Relaxed structures: LaNiGa2

In LaNiGa2 at 9 GPa, every Ni atom was replaced by Cu or Pd. Each began in the structure of LaNiGa2, and the atoms and the lattice relaxed at 9 GPa within its symmetry.

LaNiGa2 (Cmmm), at 9 GPa, relaxed in rev-vdW-DF2 (CP2K):
{"group": "Cmmm", "cell": {"a": 4.138, "b": 17.207, "c": 4.102}, "sites": [["Ga", "2b", 0, 0.5, 0], ["Ga", "2d", 0, 0, 0.5], ["Ga", "4j", 0, 0.2899, 0.5], ["La", "4i", 0, 0.1417, 0], ["Ni", "4j", 0, 0.4268, 0.5]]}

LaCuGa2 (Cmmm), at 9 GPa, relaxed in r2SCAN (VASP):
{"group": "Cmmm", "cell": {"a": 4.153, "b": 17.338, "c": 4.14}, "sites": [["Cu", "4j", 0, 0.424, 0.5], ["Ga", "2b", 0, 0.5, 0], ["Ga", "2d", 0, 0, 0.5], ["Ga", "4j", 0, 0.2866, 0.5], ["La", "4i", 0, 0.1429, 0]]}

LaCuGa2 (Cmmm), at 9 GPa, relaxed in PBEsol (VASP):
{"group": "Cmmm", "cell": {"a": 4.135, "b": 17.322, "c": 4.051}, "sites": [["Cu", "4j", 0, 0.4232, 0.5], ["Ga", "2b", 0, 0.5, 0], ["Ga", "2d", 0, 0, 0.5], ["Ga", "4j", 0, 0.2867, 0.5], ["La", "4i", 0, 0.1422, 0]]}

LaCuGa2 (Cmmm), at 9 GPa, relaxed in rev-vdW-DF2 (CP2K):
{"group": "Cmmm", "cell": {"a": 4.18, "b": 17.486, "c": 4.116}, "sites": [["Cu", "4j", 0, 0.4226, 0.5], ["Ga", "2b", 0, 0.5, 0], ["Ga", "2d", 0, 0, 0.5], ["Ga", "4j", 0, 0.2859, 0.5], ["La", "4i", 0, 0.1426, 0]]}

LaPdGa2 (Cmmm), at 9 GPa, relaxed in r2SCAN (VASP):
{"group": "Cmmm", "cell": {"a": 4.176, "b": 17.981, "c": 4.187}, "sites": [["Ga", "2b", 0, 0.5, 0], ["Ga", "2d", 0, 0, 0.5], ["Ga", "4j", 0, 0.285, 0.5], ["La", "4i", 0, 0.144, 0], ["Pd", "4j", 0, 0.4214, 0.5]]}

LaPdGa2 (Cmmm), at 9 GPa, relaxed in PBEsol (VASP):
{"group": "Cmmm", "cell": {"a": 4.159, "b": 17.864, "c": 4.121}, "sites": [["Ga", "2b", 0, 0.5, 0], ["Ga", "2d", 0, 0, 0.5], ["Ga", "4j", 0, 0.285, 0.5], ["La", "4i", 0, 0.1438, 0], ["Pd", "4j", 0, 0.4211, 0.5]]}

LaPdGa2 (Cmmm), at 9 GPa, relaxed in rev-vdW-DF2 (CP2K):
{"group": "Cmmm", "cell": {"a": 4.208, "b": 18.034, "c": 4.166}, "sites": [["Ga", "2b", 0, 0.5, 0], ["Ga", "2d", 0, 0, 0.5], ["Ga", "4j", 0, 0.2844, 0.5], ["La", "4i", 0, 0.1443, 0], ["Pd", "4j", 0, 0.4208, 0.5]]}
